Relaxed structures: CuAu2

Films of CuAu2 with (001) faces were cut to different thicknesses. Each has the bulk's composition, and bare surfaces. Indices refer to the conventional cell of the ordered crystal (C2/c). On the cubic axes of the simpler crystal in which Au and Cu aren't told apart, (001) is of the type {111}. The in-plane lattice was held at the bulk's, and all atoms relaxed.

CuAu2 (C2/c), relaxed in PBEsol (GPAW):
{"group": "C2/c", "cell": {"a": 4.912, "b": 8.295, "c": 4.909, "beta": 111.2}, "sites": [["Au", "4e", 0, 0.2387, 0.75], ["Au", "4e", 0, 0.4193, 0.25], ["Cu", "4e", 0, 0.0851, 0.25]]}

The (001) surface of CuAu2 (C2/c), 4.6 Å film, relaxed in PBEsol (GPAW):
6
Lattice="4.8201 0.0044 0 -2.3208 4.2246 0 0 0 15.2753" pbc="T T F"
Au 1.656 0.03 6.443
Au 1.765 2.846 6.433
Cu -0.71 1.467 6.642
Cu -1.508 2.932 8.633
Au 3.267 0.149 8.832
Au 0.837 1.558 8.842

The (001) surface of CuAu2 (C2/c), 6.8 Å film, relaxed in PBEsol (GPAW):
9
Lattice="4.8201 0.0044 0 -2.3208 4.2246 0 0 0 17.5507" pbc="T T F"
Au 1.655 0.034 6.455
Au 1.783 2.863 6.452
Cu -0.715 1.499 6.613
Au 3.269 0.127 8.775
Au 0.844 1.561 8.775
Cu -1.483 2.936 8.775
Cu 0.146 2.955 10.938
Au 0.155 0.11 11.099
Au 2.572 1.586 11.096

The (001) surface of CuAu2 (C2/c), 9.1 Å film, relaxed in PBEsol (GPAW):
12
Lattice="4.8201 0.0044 0 -2.3208 4.2246 0 0 0 19.826" pbc="T T F"
Au 1.628 0.047 6.461
Au 1.76 2.87 6.456
Cu -0.738 1.507 6.62
Au 3.25 0.132 8.777
Au 0.821 1.591 8.787
Cu -1.498 2.948 8.761
Au 0.184 0.11 11.039
Au 2.575 1.573 11.049
Cu 0.183 2.978 11.065
Cu 1.743 0.194 13.206
Au -0.623 1.654 13.365
Au 1.744 3.06 13.37

The (001) surface of CuAu2 (C2/c), 11.4 Å film, relaxed in PBEsol (GPAW):
15
Lattice="4.8201 0.0044 0 -2.3208 4.2246 0 0 0 22.1014" pbc="T T F"
Au 1.652 0.048 6.438
Au 1.778 2.874 6.44
Cu -0.719 1.503 6.601
Au 3.268 0.128 8.773
Au 0.841 1.581 8.775
Cu -1.481 2.948 8.759
Au 0.204 0.115 11.051
Au 2.575 1.567 11.051
Cu 0.184 2.98 11.051
Cu 1.729 0.229 13.342
Au -0.651 1.65 13.328
Au 1.727 3.079 13.326
Cu 3.363 0.259 15.5
Au 1.045 1.635 15.661
Au -1.359 3.104 15.664
